Relaxed structures: Sc4RhPd2Ga

In Sc4RhPd2Ga, one Pd atom in 8 was replaced by Cu or Ag. All runs used one cell of 32 atoms, in which the atoms and the lattice relaxed.

Sc4RhPd2Ga (R-3m), relaxed in r2SCAN+SOC:
{"group": "R-3m", "cell": {"a": 4.649, "c": 22.835}, "sites": [["Ga", "3b", 0, 0, 0.5], ["Pd", "6c", 0, 0, 0.2479], ["Rh", "3a", 0, 0, 0], ["Sc", "6c", 0, 0, 0.1209], ["Sc", "6c", 0, 0, 0.372]]}

Cu substituting for Pd in Sc4RhPd2Ga (R-3m), 1 in 8, relaxed in r2SCAN:
{"group": "R3m", "cell": {"a": 9.29, "c": 22.797}, "sites": [["Cu", "3a", 0, 0, 0.7519], ["Ga", "3a", 0, 0, 0.4999], ["Ga", "9b", 0.0001, 0.5001, 0.5], ["Pd", "3a", 0, 0, 0.2484], ["Pd", "9b", 0.0002, 0.5001, 0.7527], ["Pd", "9b", 0.1676, 0.3352, 0.5805], ["Rh", "3a", 0, 0, 0.9995], ["Rh", "9b", 0.167, 0.334, 0.3335], ["Sc", "3a", 0, 0, 0.1207], ["Sc", "3a", 0, 0, 0.3724], ["Sc", "3a", 0, 0, 0.6284], ["Sc", "3a", 0, 0, 0.8779], ["Sc", "9b", 0.0007, 0.5004, 0.6283], ["Sc", "9b", 0.0019, 0.501, 0.3722], ["Sc", "9b", 0.1668, 0.3336, 0.2126], ["Sc", "9b", 0.1679, 0.3358, 0.4539]]}

Cu substituting for Pd in Sc4RhPd2Ga (R-3m), 1 in 8, relaxed in PBEsol:
{"group": "R3m", "cell": {"a": 9.216, "c": 22.601}, "sites": [["Cu", "3a", 0, 0, 0.7529], ["Ga", "3a", 0, 0, 0.5], ["Ga", "9b", 0.0002, 0.5001, 0.4999], ["Pd", "3a", 0, 0, 0.2483], ["Pd", "9b", 0.0006, 0.5003, 0.7528], ["Pd", "9b", 0.1675, 0.3351, 0.5804], ["Rh", "3a", 0, 0, 0.9995], ["Rh", "9b", 0.1668, 0.3336, 0.3333], ["Sc", "3a", 0, 0, 0.1207], ["Sc", "3a", 0, 0, 0.3724], ["Sc", "3a", 0, 0, 0.6285], ["Sc", "3a", 0, 0, 0.878], ["Sc", "9b", 0.0007, 0.5004, 0.6283], ["Sc", "9b", 0.002, 0.501, 0.3722], ["Sc", "9b", 0.1668, 0.3336, 0.2125], ["Sc", "9b", 0.1679, 0.3359, 0.4538]]}

Cu substituting for Pd in Sc4RhPd2Ga (R-3m), 1 in 8, relaxed in r2SCAN+SOC:
{"group": "R3m", "cell": {"a": 9.29, "c": 22.797}, "sites": [["Cu", "3a", 0, 0, 0.7518], ["Ga", "3a", 0, 0, 0.4999], ["Ga", "9b", 0.0001, 0.5, 0.5], ["Pd", "3a", 0, 0, 0.2484], ["Pd", "9b", 0.0002, 0.5001, 0.7527], ["Pd", "9b", 0.1676, 0.3353, 0.5806], ["Rh", "3a", 0, 0, 0.9995], ["Rh", "9b", 0.167, 0.334, 0.3335], ["Sc", "3a", 0, 0, 0.1207], ["Sc", "3a", 0, 0, 0.3724], ["Sc", "3a", 0, 0, 0.6284], ["Sc", "3a", 0, 0, 0.8779], ["Sc", "9b", 0.0007, 0.5004, 0.6283], ["Sc", "9b", 0.0019, 0.501, 0.3723], ["Sc", "9b", 0.1668, 0.3336, 0.2125], ["Sc", "9b", 0.1679, 0.3358, 0.4539]]}

Ag substituting for Pd in Sc4RhPd2Ga (R-3m), 1 in 8, relaxed in r2SCAN:
{"group": "R3m", "cell": {"a": 9.322, "c": 22.871}, "sites": [["Ag", "3a", 0, 0, 0.7541], ["Ga", "3a", 0, 0, 0.5015], ["Ga", "9b", 0.003, 0.5015, 0.4995], ["Pd", "3a", 0, 0, 0.249], ["Pd", "9b", 0.0015, 0.5008, 0.2467], ["Pd", "9b", 0.0028, 0.5014, 0.7521], ["Rh", "3a", 0, 0, 0.0004], ["Rh", "9b", 0.0007, 0.5003, 0.9999], ["Sc", "3a", 0, 0, 0.1217], ["Sc", "3a", 0, 0, 0.3723], ["Sc", "3a", 0, 0, 0.6272], ["Sc", "3a", 0, 0, 0.8816], ["Sc", "9b", 0.0018, 0.5009, 0.8792], ["Sc", "9b", 0.0061, 0.503, 0.1209], ["Sc", "9b", 0.1673, 0.3346, 0.9613], ["Sc", "9b", 0.1681, 0.3362, 0.7045]]}

Ag substituting for Pd in Sc4RhPd2Ga (R-3m), 1 in 8, relaxed in PBEsol:
{"group": "R3m", "cell": {"a": 9.247, "c": 22.672}, "sites": [["Ag", "3a", 0, 0, 0.2454], ["Ga", "3a", 0, 0, 0.4984], ["Ga", "9b", 0.1683, 0.3365, 0.8339], ["Pd", "3a", 0, 0, 0.7511], ["Pd", "9b", 0.1675, 0.335, 0.0868], ["Pd", "9b", 0.1681, 0.3363, 0.5811], ["Rh", "3a", 0, 0, 0.9996], ["Rh", "9b", 0.1671, 0.3341, 0.3335], ["Sc", "3a", 0, 0, 0.1184], ["Sc", "3a", 0, 0, 0.3727], ["Sc", "3a", 0, 0, 0.6277], ["Sc", "3a", 0, 0, 0.8783], ["Sc", "9b", 0.0011, 0.5006, 0.372], ["Sc", "9b", 0.0026, 0.5013, 0.6289], ["Sc", "9b", 0.1676, 0.3352, 0.4542], ["Sc", "9b", 0.1697, 0.3393, 0.2125]]}

Ag substituting for Pd in Sc4RhPd2Ga (R-3m), 1 in 8, relaxed in r2SCAN+SOC:
{"group": "R3m", "cell": {"a": 9.321, "c": 22.872}, "sites": [["Ag", "3a", 0, 0, 0.7541], ["Ga", "3a", 0, 0, 0.5016], ["Ga", "9b", 0.003, 0.5015, 0.4995], ["Pd", "3a", 0, 0, 0.249], ["Pd", "9b", 0.0016, 0.5008, 0.2467], ["Pd", "9b", 0.0028, 0.5014, 0.752], ["Rh", "3a", 0, 0, 0.0004], ["Rh", "9b", 0.0007, 0.5003, 0.9999], ["Sc", "3a", 0, 0, 0.1217], ["Sc", "3a", 0, 0, 0.3723], ["Sc", "3a", 0, 0, 0.6272], ["Sc", "3a", 0, 0, 0.8816], ["Sc", "9b", 0.0018, 0.5009, 0.8792], ["Sc", "9b", 0.0061, 0.503, 0.1209], ["Sc", "9b", 0.1673, 0.3346, 0.9613], ["Sc", "9b", 0.1681, 0.3362, 0.7045]]}
